Relaxed structures: MgYAuAg

The outermost plane of Ag on both faces of a (110) film of MgYAuAg was replaced by Cu, In or Hg. The film has 12 atoms in its cell. They relaxed, at the in-plane lattice that an earlier step gave it.

A (110) film of MgYAuAg, about 7 Å thick, relaxed in PBEsol:
12
Lattice="6.859 0 0 0 4.8501 0 0 0 17.8501" pbc="T T F"
Ag 5.261 0 6.443
Y 3.426 2.425 6.478
Mg 0.023 2.425 6.592
Au 1.699 0 6.709
Mg 3.419 0 8.925
Y 6.752 0 8.925
Ag 1.779 2.425 8.925
Au 4.956 2.425 8.925
Au 1.699 0 11.141
Mg 0.023 2.425 11.258
Ag 5.261 0 11.407
Y 3.426 2.425 11.373

A (110) film of MgYAuAg, about 7 Å thick, relaxed in r2SCAN:
12
Lattice="6.859 0 0 0 4.8501 0 0 0 17.8501" pbc="T T F"
Ag 5.363 0 6.285
Y 3.443 2.425 6.448
Mg 0.042 2.425 6.532
Au 1.663 0 6.688
Mg 3.361 0 8.925
Y 6.682 0 8.925
Ag 1.74 2.425 8.925
Au 4.921 2.425 8.925
Au 1.663 0 11.163
Mg 0.042 2.425 11.318
Y 3.443 2.425 11.402
Ag 5.363 0 11.565

A (110) film of MgYAuAg, about 7 Å thick, with Cu for the outermost Ag, relaxed in PBEsol:
12
Lattice="6.859 0 0 0 4.8501 0 0 0 17.9633" pbc="T T F"
Y 3.473 2.425 6.533
Mg 0.006 2.425 6.715
Au 1.814 0 6.816
Cu 5.053 0 6.804
Mg 3.455 0 8.982
Y 6.767 0 8.982
Ag 1.8 2.425 8.982
Au 5.009 2.425 8.982
Au 1.814 0 11.148
Cu 5.053 0 11.16
Mg 0.006 2.425 11.249
Y 3.473 2.425 11.43

A (110) film of MgYAuAg, about 7 Å thick, with Cu for the outermost Ag, relaxed in r2SCAN:
12
Lattice="6.859 0 0 0 4.8501 0 0 0 17.9633" pbc="T T F"
Y 3.479 2.425 6.495
Cu 5.125 0 6.734
Mg 6.857 2.425 6.674
Au 1.766 0 6.777
Mg 3.452 0 8.982
Y 6.753 0 8.982
Ag 1.805 2.425 8.982
Au 4.979 2.425 8.982
Au 1.766 0 11.186
Cu 5.125 0 11.229
Mg 6.857 2.425 11.29
Y 3.479 2.425 11.468

A (110) film of MgYAuAg, about 7 Å thick, with In for the outermost Ag, relaxed in PBEsol:
12
Lattice="6.859 0 0 0 4.8501 0 0 0 17.9633" pbc="T T F"
In 5.308 0 6.062
Y 3.431 2.425 6.487
Mg 0.011 2.425 6.685
Au 1.685 0 6.807
Mg 3.427 0 8.982
Y 6.724 0 8.982
Ag 1.78 2.425 8.982
Au 4.924 2.425 8.982
Au 1.685 0 11.157
Mg 0.011 2.425 11.278
Y 3.431 2.425 11.476
In 5.308 0 11.901

A (110) film of MgYAuAg, about 7 Å thick, with In for the outermost Ag, relaxed in r2SCAN:
12
Lattice="6.859 0 0 0 4.8501 0 0 0 17.9633" pbc="T T F"
In 5.353 0 5.958
Y 3.449 2.425 6.443
Mg 0.01 2.425 6.654
Au 1.656 0 6.783
Mg 3.405 0 8.982
Y 6.702 0 8.982
Ag 1.779 2.425 8.982
Au 4.903 2.425 8.982
Au 1.656 0 11.18
Mg 0.01 2.425 11.309
Y 3.449 2.425 11.52
In 5.353 0 12.005

A (110) film of MgYAuAg, about 7 Å thick, with Hg for the outermost Ag, relaxed in PBEsol:
12
Lattice="6.859 0 0 0 4.8501 0 0 0 17.9633" pbc="T T F"
Hg 5.294 0 6.235
Y 3.438 2.425 6.526
Mg 0.035 2.425 6.654
Au 1.699 0 6.809
Mg 3.396 0 8.982
Y 6.699 0 8.982
Ag 1.749 2.425 8.982
Au 4.949 2.425 8.982
Au 1.699 0 11.154
Mg 0.035 2.425 11.309
Y 3.438 2.425 11.438
Hg 5.294 0 11.728

A (110) film of MgYAuAg, about 7 Å thick, with Hg for the outermost Ag, relaxed in r2SCAN:
12
Lattice="6.859 0 0 0 4.8501 0 0 0 17.9633" pbc="T T F"
Hg 5.347 0 6.113
Y 3.456 2.425 6.486
Mg 0.04 2.425 6.621
Au 1.675 0 6.783
Mg 3.362 0 8.982
Y 6.662 0 8.982
Ag 1.742 2.425 8.982
Au 4.922 2.425 8.982
Au 1.675 0 11.18
Mg 0.04 2.425 11.343
Y 3.456 2.425 11.477
Hg 5.347 0 11.85
